Relaxed structures: Au3TaS2Te2

The amount of Bi in strained Au3TaS2Te2 was varied, by putting it in place of one S atom in cells of 32 and 16 atoms. In each cell the atoms and the lattice normal to the strained plane relaxed.

Bi substituting for S in Au3TaS2Te2 (Cmm2), under -0.8% of biaxial strain in the (010) plane (on the ordered crystal's own axes), 12.5% Bi, relaxed in LDA:
32
Lattice="-8.1056 5.8809 -0.0281 8.1056 5.8809 -0.0281 0 5.9256 -8.8005" pbc="T T T"
Te -5.885 13.272 -8.78
Te -2.221 13.272 -8.78
Te 2.275 13.325 -8.828
Te 5.831 13.325 -8.828
S -0.037 16.333 -6.977
Bi -4.053 9.981 -6.867
S 0.037 10.452 -6.949
Au -6.089 11.729 -6.556
Au -2.017 11.729 -6.556
Au 2.054 11.793 -6.627
Au 6.052 11.793 -6.627
S 4.053 10.409 -6.298
Ta -4.053 11.762 -4.506
Te -1.814 7.376 -4.359
Te 1.782 7.438 -4.389
Au -4.053 8.817 -4.41
Au 4.053 8.788 -4.404
Ta 4.053 11.729 -4.398
Te -1.782 13.319 -4.417
Te 1.814 13.257 -4.387
S -4.053 10.452 -2.597
S 4.053 10.379 -2.513
Au -2.024 11.761 -2.258
Au -2.021 5.824 -2.177
Au 2.024 5.88 -2.23
Au 2.021 11.705 -2.205
S 0.024 4.495 -1.913
S -0.024 10.376 -1.941
Ta -0.037 11.737 -0.064
Au -0.006 2.901 -0.014
Ta 0.037 5.856 -0.036
Au 0.006 8.782 -0.042

Bi substituting for S in Au3TaS2Te2 (Cmm2), under -0.8% of biaxial strain in the (010) plane (on the ordered crystal's own axes), 25% Bi, relaxed in LDA:
16
Lattice="8.1056 0 0 -4.0528 5.8592 -4.3572 4.0528 5.9021 4.4111" pbc="T T T"
S 4.053 4.467 -2.514
Bi 0 3.972 -2.293
Au 2.025 5.737 -2.072
Au 6.081 5.737 -2.072
Au 0 8.792 -0.056
Ta 0 5.889 -0.006
Te 2.266 7.423 0.012
Te 5.839 7.423 0.012
Ta 0 11.739 0.043
Te 2.25 1.482 0.106
Te 5.856 1.482 0.106
Au 8.106 2.907 0.237
S 8.106 4.628 1.94
Au 6.078 5.971 2.243
Au 10.134 5.971 2.243
S 4.053 4.588 2.477
